V2NbC2 (C2/c)

V2NbC2 was modelled from Ta2NbC2 (C2/c) by replacing Ta by V.

How was it computed?
The geometry is from r2SCAN (our DFT code, 500 eV cutoff) under symmetry constraints. Values from PBEsol (our DFT code) follow a separate relaxation.

Computing times, on virtual CPUs of a shared AMD EPYC server
Method | k-points | One run
r2SCAN (our DFT code) | 7×7×6 | 70 s on 1 CPU
PBEsol (our DFT code) | 7×7×6 | 42 s on 1 CPU
TM (VASP) | 7×7×6 | not given
r2SCAN+SOC (our DFT code) | 7×7×6 | 74 s on 4 CPUs
HSE06 (our DFT code) | 7×7×6 | 66 s on 4 CPUs
HISS (our DFT code) | 7×7×6 | 59 s on 4 CPUs
One run is the wall time to compute the 10-atom cell from scratch, at fixed geometry with those k-points, plus any analysis of its bands, orbitals and charges, which differs between methods.

The formation energy's elemental references include diamond-cubic C. The resistivity is only the part that phonons cause in a perfect, ordered crystal, by the Boltzmann equation with harmonic phonons and no thermal expansion. In tests, half of 74 compounds measured 1.1 to 2 times r2SCAN's value, or 1.2 to 2.1 times PBEsol's, in part from their defects. A quarter measured more, carbides often several times as much, and a few about a third less than was computed. The mean over directions is the inverse of the mean conductivity, and is near a polycrystal's value.

Where are the atoms?
The crystal is monoclinic (C2/c). Its primitive cell in fractional coordinates:
a, b, c = 5.114, 5.114, 5.222 Å; α, β, γ = 100.56°, 100.56°, 118.51°
C 0.1517 0.3257 0.504
C 0.8483 0.6743 0.496
C 0.6743 0.8483 0.996
C 0.3257 0.1517 0.004
Nb 0.5834 0.4166 0.75
Nb 0.4166 0.5834 0.25
V 0.9354 0.0646 0.75
V 0.0646 0.9354 0.25
V 0.2518 0.7482 0.75
V 0.7482 0.2518 0.25

What is known of its stability?
At 0 K, r2SCAN finds no imaginary vibration in a supercell of 80 atoms.

What does the calculation predict?
Formation energy (eV/atom): r2SCAN gives −0.606, PBEsol gives −0.561
Volume per atom (Å³): r2SCAN gives 11.20, PBEsol gives 10.98
Resistivity from phonons at 300 K (mean over directions), in μΩ cm: r2SCAN gives 26.6, PBEsol gives 23.1
Bulk modulus (GPa): PBEsol gives 234

It has no band gap in r2SCAN, and the states at the Fermi level are mainly V d and Nb d. It has none in HSE06 or HISS either.